Relaxed structures: In3GaSe4

The amount of Sb in strained In3GaSe4 was varied, by putting it in place of one Se atom (site 4 of 4) in cells of 32 and 8 atoms. In each cell the atoms and the lattice normal to the strained plane relaxed.

In3GaSe4 (P3m1), under -2% of biaxial strain in the (0001) plane, relaxed in PBE+D3(BJ) (GPAW):
{"group": "P3m1", "cell": {"a": 3.883, "c": 16.729}, "sites": [["Ga", "1b", "1/3", "2/3", 0.3326], ["In", "1b", "1/3", "2/3", 0.1763], ["In", "1c", "2/3", "1/3", 0.666], ["In", "1c", "2/3", "1/3", 0.8319], ["Se", "1b", "1/3", "2/3", 0.5843], ["Se", "1b", "1/3", "2/3", 0.9134], ["Se", "1c", "2/3", "1/3", 0.0947], ["Se", "1c", "2/3", "1/3", 0.4008]]}

Sb substituting for Se (site 4 of 4) in In3GaSe4 (P3m1), under -2% of biaxial strain in the (0001) plane, 6.25% Sb, relaxed in PBE+D3(BJ) (GPAW):
{"group": "P3m1", "cell": {"a": 7.766, "c": 16.904}, "sites": [["Ga", "1a", 0, 0, 0.3336], ["Ga", "3d", 0.5006, 0.0012, 0.3339], ["In", "1a", 0, 0, 0.1788], ["In", "1c", "2/3", "1/3", 0.6647], ["In", "1c", "2/3", "1/3", 0.8294], ["In", "3d", 0.1607, 0.3213, 0.8268], ["In", "3d", 0.1673, 0.3346, 0.6628], ["In", "3d", 0.5012, 0.0025, 0.1792], ["Sb", "1a", 0, 0, 0.936], ["Se", "1a", 0, 0, 0.5823], ["Se", "1c", "2/3", "1/3", 0.0964], ["Se", "1c", "2/3", "1/3", 0.4021], ["Se", "3d", 0.0032, 0.5016, 0.9083], ["Se", "3d", 0.1667, 0.3334, 0.4008], ["Se", "3d", 0.1676, 0.3352, 0.0983], ["Se", "3d", 0.501, 0.0019, 0.5821]]}

Sb substituting for Se (site 4 of 4) in In3GaSe4 (P3m1), under -2% of biaxial strain in the (0001) plane, 25% Sb, relaxed in PBE+D3(BJ) (GPAW):
8
Lattice="1.9414 -3.3627 0 1.9414 3.3627 0 0 0 17.2484" pbc="T T T"
Se 1.941 -1.121 1.778
In 1.941 1.121 3.158
Ga 1.941 1.121 5.774
Se 1.941 -1.121 6.909
Se 1.941 1.121 9.96
In 1.941 -1.121 11.336
In 1.941 -1.121 14.112
Sb 1.941 1.121 15.965
